Relaxed structures: WMo2Si6

One point defect at a time was put into WMo2Si6: Mo vacancy; Mo-on-W antisite. The perfect cell has 36 atoms. Its lattice was held, and the atoms relaxed.

A neutral Mo vacancy in WMo2Si6 (C222), 36-atom cell, relaxed in LDA (Quantum ESPRESSO):
{"group": "C2", "cell": {"a": 9.104, "b": 13.082, "c": 9.099, "beta": 120.02}, "sites": [["Mo", "2a", 0, 0.4158, 0], ["Mo", "2a", 0, 0.9159, 0], ["Mo", "2b", 0, 0.9178, 0.5], ["Mo", "4c", 0.248, 0.5835, 0.9976], ["Mo", "4c", 0.2487, 0.0845, 0.4968], ["Si", "4c", 0.0792, 0.7492, 0.4135], ["Si", "4c", 0.0805, 0.5768, 0.6596], ["Si", "4c", 0.0806, 0.0835, 0.67], ["Si", "4c", 0.0807, 0.0824, 0.1681], ["Si", "4c", 0.0815, 0.2566, 0.422], ["Si", "4c", 0.0818, 0.5842, 0.1668], ["Si", "4c", 0.0825, 0.2486, 0.9143], ["Si", "4c", 0.0825, 0.7509, 0.9112], ["Si", "4c", 0.1561, 0.4146, 0.825], ["Si", "4c", 0.157, 0.4195, 0.3325], ["Si", "4c", 0.1651, 0.917, 0.8322], ["Si", "4c", 0.168, 0.9169, 0.3354], ["W", "4c", 0.2489, 0.2486, 0.251], ["W", "4c", 0.2495, 0.7502, 0.2529]]}

A neutral Mo-on-W antisite in WMo2Si6 (C222), 36-atom cell, relaxed in LDA (Quantum ESPRESSO):
{"group": "F222", "cell": {"a": 9.104, "b": 13.082, "c": 15.756}, "sites": [["Mo", "4c", 0.25, 0.25, 0.25], ["Mo", "16k", 0.1247, 0.0835, 0.875], ["Mo", "16k", 0.1252, 0.0833, 0.3749], ["Si", "8h", 0.25, 0.25, 0.0825], ["Si", "8h", 0.25, 0.25, 0.5823], ["Si", "16k", 0.0002, 0.2499, 0.3322], ["Si", "16k", 0.1226, 0.083, 0.7091], ["Si", "16k", 0.1234, 0.0832, 0.209], ["Si", "16k", 0.1272, 0.0831, 0.0412], ["Si", "16k", 0.1276, 0.0831, 0.5411], ["W", "4d", 0.25, 0.25, 0.75], ["W", "8f", 0, 0.2498, 0.5]]}
